SiGe5P8 (Cc)

SiGe5P8 was modelled from Si3N4 (P31c) by replacing 83.3% of the Si by Ge in an ordered pattern, then replacing N by P.

How was it computed?
We optimised the atoms and lattice with plane-wave PBEsol in our DFT code, keeping the symmetry. We then ran the hybrid HSE06@PBE (GPAW) on the result. For comparison we relaxed it with the machine-learned potential PET-OMat-S+D3(BJ).

Computing times, on virtual CPUs of a shared Intel Xeon (Granite Rapids) server
Method | k-points | One run
PBEsol (our DFT code) | 3×3×3 | 4.1 min on 2 CPUs
r2SCAN (our DFT code) | 3×3×3 | 1.7 min on 2 CPUs
HSE06@PBE (GPAW) | 2×2×2 | not given
PET-OMat-S+D3(BJ) | n/a | under 1 s on 1 CPU
One run is the wall time to compute the 28-atom cell from scratch, at fixed geometry with those k-points, plus any analysis of its bands, orbitals and charges, which differs between methods.

An atom moved by 0.9 Å as the cell relaxed, so its bonds may not be those that it was built with. The formation energy's elemental references include orthorhombic P.

Where are the atoms?
Monoclinic, Cc (No. 9), with a = 9.882 Å, b = 16.733 Å, c = 7.047 Å, β = 90.7°
P 4a (0.110, 0.4331, 0.012), 4a (0.169, 0.1749, 0.082), 4a (0.160, 0.1653, 0.586), 4a (0.497, 0.4909, 0.396), 4a (0.297, 0.6525, 0.220), 4a (0.003, 0.3403, 0.472), 4a (0.339, 0.0428, 0.218), 4a (0.396, 0.3055, 0.231)
Ge 4a (0.177, 0.2625, 0.337), 4a (0.305, 0.2128, 0.823), 4a (0.344, 0.4128, 0.012), 4a (0.028, 0.4630, 0.311), 4a (0.213, 0.0351, 0.500)
Si 4a (0.462, 0.6345, 0.005)

What does the calculation predict?
Method | Band gap (eV) | Formation energy (eV/atom) | Volume per atom (Å³) | Bulk modulus (GPa)
PBEsol | 0.16 | 0.116 | 20.81 | n/a
HSE06@PBE | 0.38 | n/a | n/a | n/a
PET-OMat-S+D3(BJ) | n/a | 0.128 | 20.70 | 48

The PBEsol gap is so narrow that the bands may be crossed or inverted.

What is known of its stability?
At 0 K, PET-OMat-S+D3(BJ) finds no imaginary vibration in a supercell of 56 atoms. In PBEsol it is unstable against its elements.